Relaxed structures: K2FeGeTe4

One point defect at a time was put into K2FeGeTe4: K vacancy; Fe vacancy. The perfect cell has 32 atoms. Its lattice was held, and the atoms relaxed.

K2FeGeTe4 (I-42m), spin-polarized, relaxed in PBEsol:
{"group": "I-42m", "cell": {"a": 8.394, "c": 7.044}, "sites": [["Fe", "2a", 0, 0, 0], ["Ge", "2b", 0, 0, 0.5], ["K", "4c", 0, 0.5, 0], ["Te", "8i", 0.1634, 0.1634, 0.2426]]}

K2FeGeTe4 (I-42m), spin-polarized, relaxed in r2SCAN+rVV10:
{"group": "I-42m", "cell": {"a": 8.471, "c": 7.068}, "sites": [["Fe", "2a", 0, 0, 0], ["Ge", "2b", 0, 0, 0.5], ["K", "4c", 0, 0.5, 0], ["Te", "8i", 0.1636, 0.1636, 0.2482]]}

A neutral K vacancy in K2FeGeTe4 (I-42m), 32-atom cell, spin-polarized, relaxed in r2SCAN:
{"group": "F222", "cell": {"a": 14.243, "b": 17.186, "c": 17.186}, "sites": [["Fe", "8g", 0, 0, 0.2478], ["Fe", "8h", 0.25, 0.25, 0.5028], ["Ge", "8f", 0, 0.2487, 0], ["Ge", "8i", 0.25, 0.0047, 0.25], ["K", "4a", 0, 0, 0], ["K", "4c", 0.25, 0.25, 0.25], ["K", "4d", 0.25, 0.25, 0.75], ["K", "8e", 0.2192, 0, 0.5], ["K", "8j", 0.0001, 0.25, 0.25], ["Te", "16k", 0.1222, 0.0826, 0.3289], ["Te", "16k", 0.1225, 0.1721, 0.5829], ["Te", "16k", 0.1265, 0.1681, 0.079], ["Te", "16k", 0.1291, 0.0784, 0.8319]]}

A neutral K vacancy in K2FeGeTe4 (I-42m), 32-atom cell, spin-polarized, relaxed in PBEsol:
{"group": "F222", "cell": {"a": 14.088, "b": 16.788, "c": 16.788}, "sites": [["Fe", "8g", 0, 0, 0.2469], ["Fe", "8h", 0.25, 0.25, 0.5035], ["Ge", "8f", 0, 0.2475, 0], ["Ge", "8i", 0.25, 0.0065, 0.25], ["K", "4a", 0, 0, 0], ["K", "4c", 0.25, 0.25, 0.25], ["K", "4d", 0.25, 0.25, 0.75], ["K", "8e", 0.2218, 0, 0.5], ["K", "8j", 0.0002, 0.25, 0.75], ["Te", "16k", 0.1166, 0.0832, 0.3304], ["Te", "16k", 0.1256, 0.1716, 0.5841], ["Te", "16k", 0.1262, 0.0789, 0.8327], ["Te", "16k", 0.1319, 0.1666, 0.0792]]}

A neutral K vacancy in K2FeGeTe4 (I-42m), 32-atom cell, spin-polarized, relaxed in r2SCAN+rVV10:
{"group": "F222", "cell": {"a": 14.137, "b": 16.942, "c": 16.942}, "sites": [["Fe", "8g", 0, 0, 0.2519], ["Fe", "8h", 0.25, 0.25, 0.0028], ["Ge", "8f", 0, 0.2488, 0.5], ["Ge", "8i", 0.25, 0.005, 0.75], ["K", "4b", 0, 0, 0.5], ["K", "4c", 0.25, 0.25, 0.25], ["K", "4d", 0.25, 0.25, 0.75], ["K", "8e", 0.2237, 0, 0], ["K", "8j", 0, 0.25, 0.75], ["Te", "16k", 0.1218, 0.0834, 0.831], ["Te", "16k", 0.1225, 0.1702, 0.0838], ["Te", "16k", 0.1266, 0.1668, 0.5804], ["Te", "16k", 0.1289, 0.0796, 0.3331]]}

A neutral Fe vacancy in K2FeGeTe4 (I-42m), 32-atom cell, spin-polarized, relaxed in r2SCAN:
{"group": "I-4m2", "cell": {"a": 12.152, "c": 14.243}, "sites": [["Fe", "2b", 0, 0, 0.5], ["Fe", "2c", 0, 0.5, 0.25], ["Fe", "2d", 0, 0.5, 0.75], ["Ge", "4e", 0, 0, 0.2542], ["Ge", "4f", 0, 0.5, 0.0014], ["K", "8g", 0.2336, 0.2336, 0], ["K", "8h", 0.2479, 0.2521, 0.75], ["Te", "8i", 0, 0.1633, 0.6208], ["Te", "8i", 0, 0.1764, 0.1564], ["Te", "8i", 0, 0.3366, 0.3754], ["Te", "8i", 0, 0.3389, 0.8734]]}

A neutral Fe vacancy in K2FeGeTe4 (I-42m), 32-atom cell, spin-polarized, relaxed in PBEsol:
{"group": "I-4m2", "cell": {"a": 11.871, "c": 14.088}, "sites": [["Fe", "2b", 0, 0, 0.5], ["Fe", "2c", 0, 0.5, 0.25], ["Fe", "2d", 0, 0.5, 0.75], ["Ge", "4e", 0, 0, 0.2573], ["Ge", "4f", 0, 0.5, 0.0034], ["K", "8g", 0.2358, 0.2358, 0], ["K", "8h", 0.2437, 0.2563, 0.75], ["Te", "8i", 0, 0.1675, 0.6178], ["Te", "8i", 0, 0.1821, 0.1583], ["Te", "8i", 0, 0.3322, 0.37], ["Te", "8i", 0, 0.3376, 0.8721]]}

A neutral Fe vacancy in K2FeGeTe4 (I-42m), 32-atom cell, spin-polarized, relaxed in r2SCAN+rVV10:
{"group": "I-4m2", "cell": {"a": 11.98, "c": 14.137}, "sites": [["Fe", "2b", 0, 0, 0.5], ["Fe", "2c", 0, 0.5, 0.25], ["Fe", "2d", 0, 0.5, 0.75], ["Ge", "4e", 0, 0, 0.2521], ["Ge", "4f", 0, 0.5, 0.0008], ["K", "8g", 0.2364, 0.2364, 0], ["K", "8h", 0.2481, 0.2519, 0.75], ["Te", "8i", 0, 0.1653, 0.6216], ["Te", "8i", 0, 0.1779, 0.153], ["Te", "8i", 0, 0.3343, 0.3753], ["Te", "8i", 0, 0.3361, 0.8731]]}
